Zr6InGa (Pm-3)

Zr6InGa was derived from Zr6InAl (Pm-3) by replacing Al by Ga.

The geometry is from r2SCAN (our DFT code, 500 eV cutoff) under symmetry constraints. Values from the hybrid HSE06 (our DFT code) and PBEsol (our DFT code) follow a separate relaxation.

Computing times, on virtual CPUs of a shared AMD EPYC server
Method | k-points | One run
r2SCAN (our DFT code) | 7×7×7 | 41 s on 1 CPU
PBEsol (our DFT code) | 7×7×7 | 21 s on 1 CPU
rSCAN (VASP) | 7×7×7 | not given
mBEEF (VASP) | 7×7×7 | not given
HSE06 (our DFT code) | 6×6×6 | 54 s on 6 CPUs
One run is the wall time to compute the 8-atom cell from scratch, at fixed geometry with those k-points, plus any analysis of its bands, orbitals and charges, which differs between methods.

The resistivity is only the part that phonons cause in a perfect, ordered crystal, by the Boltzmann equation with harmonic phonons and no thermal expansion. In tests, half of 74 compounds measured 1.1 to 2 times r2SCAN's value, or 1.2 to 2.1 times PBEsol's, in part from their defects. A quarter measured more, carbides often several times as much, and a few about a third less than was computed. With a mean free path under about 3 nm a real metal's resistivity begins to saturate. That is left out, and may be why PBEsol puts titanium's and vanadium's about 25% high. Vanadium's is 60% high in r2SCAN, which makes its coupling too strong. HSE06 tends to make a metal's bands too wide and its moments too large, so a GGA is often nearer to measurement. The density of states is a broadened average over interpolated bands, and can be 20% or more from the value at the Fermi level itself.

Cubic, Pm-3 (No. 200), with a = 5.574 Å
Ga 1b (1/2, 1/2, 1/2)
Zr 6f (0, 1/2, 0.253)
In 1a (0, 0, 0)

At 0 K, r2SCAN finds no imaginary vibration in a supercell of 64 atoms, though the machine-learned potential SevenNet-l3i5 finds it unstable, with imaginary vibration in a supercell of 64 atoms (down to 32i cm⁻¹).

Property | r2SCAN | HSE06 | PBEsol
Formation energy (eV/atom) | −0.306 | −0.267 | −0.304
Volume per atom (Å³) | 21.65 | 21.60 | 20.86
Resistivity from phonons at 300 K (mean over directions), in μΩ cm | 59.0 | n/a | 53.4
Bulk modulus (GPa) | n/a | n/a | 107
Density of states at E_F (states/eV per atom) | 1.06 | 0.90 | 1.16

It has no band gap in r2SCAN, and the states at the Fermi level are mainly Zr d. It has none in HSE06 either.